Relaxed structures: Al2AsSb

In Al2AsSb, every As atom was replaced by N or P. Each began in the structure of Al2AsSb, and the atoms and the lattice relaxed within its symmetry.

Al2PSb (R3m), held on the lattice of Al2AsSb, relaxed in PBE (VASP):
{"group": "R3m", "cell": {"a": 4.231, "c": 20.772}, "sites": [["Al", "3a", 0, 0, 0.1169], ["Al", "3a", 0, 0, 0.6324], ["P", "3a", 0, 0, 0.0002], ["Sb", "3a", 0, 0, 0.5006]]}
